Relaxed structures: ZnTe

In ZnTe, one Zn atom in 12 was replaced by Ga, Cd or Hg. All runs used one cell of 24 atoms, in which the atoms and the lattice relaxed.

ZnTe (P6422), relaxed in r2SCAN (our DFT code):
{"group": "P6_422", "cell": {"a": 4.299, "c": 9.714}, "sites": [["Te", "3d", 0, 0.5, "5/6"], ["Zn", "3c", 0, 0.5, "1/3"]]}

ZnTe (P6422), relaxed in r2SCAN+rVV10 (our DFT code):
{"group": "P6_422", "cell": {"a": 4.273, "c": 9.67}, "sites": [["Te", "3d", 0, 0.5, "5/6"], ["Zn", "3c", 0, 0.5, "1/3"]]}

ZnTe (P6422), relaxed in TM (VASP):
{"group": "P6_422", "cell": {"a": 4.245, "c": 9.598}, "sites": [["Te", "3d", 0, 0.5, "5/6"], ["Zn", "3c", 0, 0.5, "1/3"]]}

ZnTe (P6422), relaxed in r2SCAN0 (our DFT code):
{"group": "P6_422", "cell": {"a": 4.286, "c": 9.718}, "sites": [["Te", "3d", 0, 0.5, "5/6"], ["Zn", "3c", 0, 0.5, "1/3"]]}

ZnTe (P6422), relaxed in LDA (CP2K):
{"group": "P6_422", "cell": {"a": 4.239, "c": 9.516}, "sites": [["Te", "3d", 0, 0.5, "5/6"], ["Zn", "3c", 0, 0.5, "1/3"]]}

Ga substituting for Zn in ZnTe (P6422), 1 in 12, spin-polarized, relaxed in r2SCAN (our DFT code):
{"group": "C222", "cell": {"a": 8.591, "b": 14.945, "c": 9.819}, "sites": [["Ga", "2a", 0, 0, 0], ["Te", "2c", 0, 0.5, 0.5], ["Te", "2d", 0, 0, 0.5], ["Te", "4k", 0.25, 0.25, 0.4958], ["Te", "8l", 0.1275, 0.3763, 0.166], ["Te", "8l", 0.1292, 0.1299, 0.8273], ["Zn", "2b", 0, 0.5, 0], ["Zn", "4k", 0.25, 0.25, 0.0027], ["Zn", "8l", 0.12, 0.3724, 0.6641], ["Zn", "8l", 0.1245, 0.1244, 0.334]]}

Ga substituting for Zn in ZnTe (P6422), 1 in 12, spin-polarized, relaxed in PBEsol (our DFT code):
{"group": "C222", "cell": {"a": 8.523, "b": 14.819, "c": 9.673}, "sites": [["Ga", "2a", 0, 0, 0], ["Te", "2c", 0, 0.5, 0.5], ["Te", "2d", 0, 0, 0.5], ["Te", "4k", 0.25, 0.25, 0.4963], ["Te", "8l", 0.1272, 0.3763, 0.1662], ["Te", "8l", 0.1289, 0.13, 0.8275], ["Zn", "2b", 0, 0.5, 0], ["Zn", "4k", 0.25, 0.25, 0.0035], ["Zn", "8l", 0.1197, 0.3723, 0.6639], ["Zn", "8l", 0.1248, 0.1241, 0.334]]}

Ga substituting for Zn in ZnTe (P6422), 1 in 12, spin-polarized, relaxed in r2SCAN+rVV10 (our DFT code):
{"group": "C222", "cell": {"a": 8.534, "b": 14.844, "c": 9.779}, "sites": [["Ga", "2a", 0, 0, 0], ["Te", "2c", 0, 0.5, 0.5], ["Te", "2d", 0, 0, 0.5], ["Te", "4k", 0.25, 0.25, 0.4957], ["Te", "8l", 0.1274, 0.3764, 0.166], ["Te", "8l", 0.1291, 0.1299, 0.8273], ["Zn", "2b", 0, 0.5, 0], ["Zn", "4k", 0.25, 0.25, 0.0029], ["Zn", "8l", 0.1199, 0.3723, 0.664], ["Zn", "8l", 0.1246, 0.1242, 0.3339]]}

Ga substituting for Zn in ZnTe (P6422), 1 in 12, spin-polarized, relaxed in LDA (CP2K):
{"group": "C222", "cell": {"a": 8.47, "b": 14.737, "c": 9.625}, "sites": [["Ga", "2a", 0, 0, 0], ["Te", "2c", 0, 0.5, 0.5], ["Te", "2d", 0, 0, 0.5], ["Te", "4k", 0.25, 0.25, 0.496], ["Te", "8l", 0.1273, 0.3763, 0.1661], ["Te", "8l", 0.1293, 0.1299, 0.8274], ["Zn", "2b", 0, 0.5, 0], ["Zn", "4k", 0.25, 0.25, 0.0032], ["Zn", "8l", 0.1197, 0.3722, 0.6639], ["Zn", "8l", 0.1247, 0.1241, 0.3339]]}

Cd substituting for Zn in ZnTe (P6422), 1 in 12, relaxed in r2SCAN (our DFT code):
{"group": "C222", "cell": {"a": 8.593, "b": 15.059, "c": 9.779}, "sites": [["Cd", "2a", 0, 0, 0], ["Te", "2c", 0, 0.5, 0.5], ["Te", "2d", 0, 0, 0.5], ["Te", "4k", 0.25, 0.25, 0.4969], ["Te", "8l", 0.1274, 0.3762, 0.166], ["Te", "8l", 0.1276, 0.1315, 0.826], ["Zn", "2b", 0, 0.5, 0], ["Zn", "4k", 0.25, 0.25, 0.0019], ["Zn", "8l", 0.1214, 0.3734, 0.6644], ["Zn", "8l", 0.1246, 0.1253, 0.3353]]}

Cd substituting for Zn in ZnTe (P6422), 1 in 12, relaxed in PBEsol (our DFT code):
{"group": "C222", "cell": {"a": 8.525, "b": 14.933, "c": 9.625}, "sites": [["Cd", "2a", 0, 0, 0], ["Te", "2c", 0, 0.5, 0.5], ["Te", "2d", 0, 0, 0.5], ["Te", "4k", 0.25, 0.25, 0.4971], ["Te", "8l", 0.1272, 0.3762, 0.1662], ["Te", "8l", 0.1275, 0.1316, 0.8261], ["Zn", "2b", 0, 0.5, 0], ["Zn", "4k", 0.25, 0.25, 0.0025], ["Zn", "8l", 0.121, 0.3732, 0.6643], ["Zn", "8l", 0.1248, 0.1251, 0.3353]]}

Cd substituting for Zn in ZnTe (P6422), 1 in 12, relaxed in r2SCAN+rVV10 (our DFT code):
{"group": "C222", "cell": {"a": 8.538, "b": 14.965, "c": 9.733}, "sites": [["Cd", "2a", 0, 0, 0], ["Te", "2c", 0, 0.5, 0.5], ["Te", "2d", 0, 0, 0.5], ["Te", "4k", 0.25, 0.25, 0.4968], ["Te", "8l", 0.1274, 0.3763, 0.166], ["Te", "8l", 0.1275, 0.1316, 0.826], ["Zn", "2b", 0, 0.5, 0], ["Zn", "4k", 0.25, 0.25, 0.0023], ["Zn", "8l", 0.1212, 0.3733, 0.6643], ["Zn", "8l", 0.1247, 0.1251, 0.3353]]}

Cd substituting for Zn in ZnTe (P6422), 1 in 12, relaxed in r2SCAN0 (our DFT code):
{"group": "C222", "cell": {"a": 8.568, "b": 15.003, "c": 9.778}, "sites": [["Cd", "2a", 0, 0, 0], ["Te", "2c", 0, 0.5, 0.5], ["Te", "2d", 0, 0, 0.5], ["Te", "4k", 0.25, 0.25, 0.497], ["Te", "8l", 0.1272, 0.3761, 0.166], ["Te", "8l", 0.1275, 0.1311, 0.8263], ["Zn", "2b", 0, 0.5, 0], ["Zn", "4k", 0.25, 0.25, 0.0018], ["Zn", "8l", 0.1215, 0.3735, 0.6645], ["Zn", "8l", 0.1247, 0.1252, 0.3352]]}

Cd substituting for Zn in ZnTe (P6422), 1 in 12, relaxed in HSE06 (our DFT code):
{"group": "C222", "cell": {"a": 8.625, "b": 15.097, "c": 9.788}, "sites": [["Cd", "2a", 0, 0, 0], ["Te", "2c", 0, 0.5, 0.5], ["Te", "2d", 0, 0, 0.5], ["Te", "4k", 0.25, 0.25, 0.4973], ["Te", "8l", 0.1271, 0.376, 0.1661], ["Te", "8l", 0.1275, 0.1311, 0.8264], ["Zn", "2b", 0, 0.5, 0], ["Zn", "4k", 0.25, 0.25, 0.0018], ["Zn", "8l", 0.1215, 0.3735, 0.6646], ["Zn", "8l", 0.1247, 0.1253, 0.3352]]}

Cd substituting for Zn in ZnTe (P6422), 1 in 12, relaxed in LDA (CP2K):
{"group": "C222", "cell": {"a": 8.473, "b": 14.845, "c": 9.578}, "sites": [["Cd", "2a", 0, 0, 0], ["Te", "2c", 0, 0.5, 0.5], ["Te", "2d", 0, 0, 0.5], ["Te", "4k", 0.25, 0.25, 0.4971], ["Te", "8l", 0.1274, 0.3764, 0.1661], ["Te", "8l", 0.1275, 0.1318, 0.8258], ["Zn", "2b", 0, 0.5, 0], ["Zn", "4k", 0.25, 0.25, 0.0026], ["Zn", "8l", 0.1208, 0.3732, 0.6643], ["Zn", "8l", 0.1249, 0.125, 0.3355]]}

Hg substituting for Zn in ZnTe (P6422), 1 in 12, relaxed in r2SCAN (our DFT code):
{"group": "C222", "cell": {"a": 8.601, "b": 15.065, "c": 9.771}, "sites": [["Hg", "2a", 0, 0, 0], ["Te", "2c", 0, 0.5, 0.5], ["Te", "2d", 0, 0, 0.5], ["Te", "4k", 0.25, 0.25, 0.4973], ["Te", "8l", 0.1276, 0.1322, 0.8255], ["Te", "8l", 0.1276, 0.3764, 0.1661], ["Zn", "2b", 0, 0.5, 0], ["Zn", "4k", 0.25, 0.25, 0.0027], ["Zn", "8l", 0.1208, 0.3734, 0.6646], ["Zn", "8l", 0.1249, 0.1251, 0.3354]]}

Hg substituting for Zn in ZnTe (P6422), 1 in 12, relaxed in PBEsol (our DFT code):
{"group": "C222", "cell": {"a": 8.535, "b": 14.938, "c": 9.618}, "sites": [["Hg", "2a", 0, 0, 0], ["Te", "2c", 0, 0.5, 0.5], ["Te", "2d", 0, 0, 0.5], ["Te", "4k", 0.25, 0.25, 0.4976], ["Te", "8l", 0.1275, 0.1323, 0.8255], ["Te", "8l", 0.1276, 0.3764, 0.1663], ["Zn", "2b", 0, 0.5, 0], ["Zn", "4k", 0.25, 0.25, 0.0032], ["Zn", "8l", 0.1204, 0.3732, 0.6646], ["Zn", "8l", 0.125, 0.125, 0.3355]]}

Hg substituting for Zn in ZnTe (P6422), 1 in 12, relaxed in r2SCAN+rVV10 (our DFT code):
{"group": "C222", "cell": {"a": 8.546, "b": 14.969, "c": 9.724}, "sites": [["Hg", "2a", 0, 0, 0], ["Te", "2c", 0, 0.5, 0.5], ["Te", "2d", 0, 0, 0.5], ["Te", "4k", 0.25, 0.25, 0.4972], ["Te", "8l", 0.1275, 0.1323, 0.8255], ["Te", "8l", 0.1276, 0.3765, 0.1661], ["Zn", "2b", 0, 0.5, 0], ["Zn", "4k", 0.25, 0.25, 0.0031], ["Zn", "8l", 0.1207, 0.3733, 0.6646], ["Zn", "8l", 0.1249, 0.125, 0.3353]]}

Hg substituting for Zn in ZnTe (P6422), 1 in 12, relaxed in r2SCAN0 (our DFT code):
{"group": "C222", "cell": {"a": 8.578, "b": 15.003, "c": 9.765}, "sites": [["Hg", "2a", 0, 0, 0], ["Te", "2c", 0, 0.5, 0.5], ["Te", "2d", 0, 0, 0.5], ["Te", "4k", 0.25, 0.25, 0.4977], ["Te", "8l", 0.1272, 0.3762, 0.1662], ["Te", "8l", 0.1273, 0.1315, 0.8263], ["Zn", "2b", 0, 0.5, 0], ["Zn", "4k", 0.25, 0.25, 0.0025], ["Zn", "8l", 0.1212, 0.3736, 0.6649], ["Zn", "8l", 0.125, 0.1251, 0.3352]]}

Hg substituting for Zn in ZnTe (P6422), 1 in 12, relaxed in HSE06 (our DFT code):
{"group": "C222", "cell": {"a": 8.636, "b": 15.098, "c": 9.776}, "sites": [["Hg", "2a", 0, 0, 0], ["Te", "2c", 0, 0.5, 0.5], ["Te", "2d", 0, 0, 0.5], ["Te", "4k", 0.25, 0.25, 0.4979], ["Te", "8l", 0.1272, 0.3761, 0.1663], ["Te", "8l", 0.1273, 0.1315, 0.8262], ["Zn", "2b", 0, 0.5, 0], ["Zn", "4k", 0.25, 0.25, 0.0024], ["Zn", "8l", 0.1211, 0.3735, 0.6649], ["Zn", "8l", 0.125, 0.1251, 0.3353]]}

Hg substituting for Zn in ZnTe (P6422), 1 in 12, relaxed in LDA (CP2K):
{"group": "C222", "cell": {"a": 8.48, "b": 14.852, "c": 9.573}, "sites": [["Hg", "2a", 0, 0, 0], ["Te", "2c", 0, 0.5, 0.5], ["Te", "2d", 0, 0, 0.5], ["Te", "4k", 0.25, 0.25, 0.4974], ["Te", "8l", 0.1276, 0.1325, 0.8252], ["Te", "8l", 0.1279, 0.3766, 0.1661], ["Zn", "2b", 0, 0.5, 0], ["Zn", "4k", 0.25, 0.25, 0.0032], ["Zn", "8l", 0.1201, 0.3731, 0.6645], ["Zn", "8l", 0.125, 0.1249, 0.3356]]}
